Relaxed structures: LaNiGe

One point defect at a time was put into LaNiGe: Ge vacancy; La interstitial. The perfect cell has 24 atoms. Its lattice was held, and the atoms relaxed.

A neutral Ge vacancy in LaNiGe (P4/nmm), 24-atom cell, relaxed in r2SCAN (VASP):
{"group": "I4mm", "cell": {"a": 8.543, "c": 13.762}, "sites": [["Ge", "2a", 0, 0, 0.8955], ["Ge", "4b", 0, 0.5, 0.392], ["Ge", "8c", 0.2469, 0.2469, 0.5872], ["La", "2a", 0, 0, 0.1388], ["La", "2a", 0, 0, 0.6429], ["La", "4b", 0, 0.5, 0.1642], ["La", "8c", 0.2375, 0.2375, 0.3544], ["Ni", "8d", 0, 0.2467, 0.9938], ["Ni", "8d", 0, 0.3098, 0.5148]]}

A neutral Ge vacancy in LaNiGe (P4/nmm), 24-atom cell, relaxed in PBEsol (VASP):
{"group": "I4mm", "cell": {"a": 8.435, "c": 13.586}, "sites": [["Ge", "2a", 0, 0, 0.9006], ["Ge", "4b", 0, 0.5, 0.3995], ["Ge", "8c", 0.2482, 0.2482, 0.5898], ["La", "2a", 0, 0, 0.1449], ["La", "2a", 0, 0, 0.6501], ["La", "4b", 0, 0.5, 0.1601], ["La", "8c", 0.2409, 0.2409, 0.3499], ["Ni", "8d", 0, 0.2489, 0.9967], ["Ni", "8d", 0, 0.2832, 0.5075]]}

A neutral La interstitial in LaNiGe (P4/nmm), 24-atom cell, relaxed in r2SCAN (VASP):
{"group": "I-4m2", "cell": {"a": 8.543, "c": 13.762}, "sites": [["Ge", "8i", 0, 0.2463, 0.4062], ["Ge", "8i", 0, 0.2668, 0.9154], ["La", "2c", 0, 0.5, 0.25], ["La", "8i", 0, 0.215, 0.1428], ["La", "8i", 0, 0.2515, 0.6547], ["Ni", "2a", 0, 0, 0], ["Ni", "2b", 0, 0, 0.5], ["Ni", "4f", 0, 0.5, 0.0158], ["Ni", "8g", 0.2381, 0.2381, 0.5]]}

A neutral La interstitial in LaNiGe (P4/nmm), 24-atom cell, relaxed in PBEsol (VASP):
{"group": "I-4m2", "cell": {"a": 8.435, "c": 13.586}, "sites": [["Ge", "8i", 0, 0.2451, 0.4043], ["Ge", "8i", 0, 0.2674, 0.9162], ["La", "2c", 0, 0.5, 0.25], ["La", "8i", 0, 0.2126, 0.146], ["La", "8i", 0, 0.2526, 0.6576], ["Ni", "2a", 0, 0, 0], ["Ni", "2b", 0, 0, 0.5], ["Ni", "4f", 0, 0.5, 0.0172], ["Ni", "8g", 0.2383, 0.2383, 0.5]]}
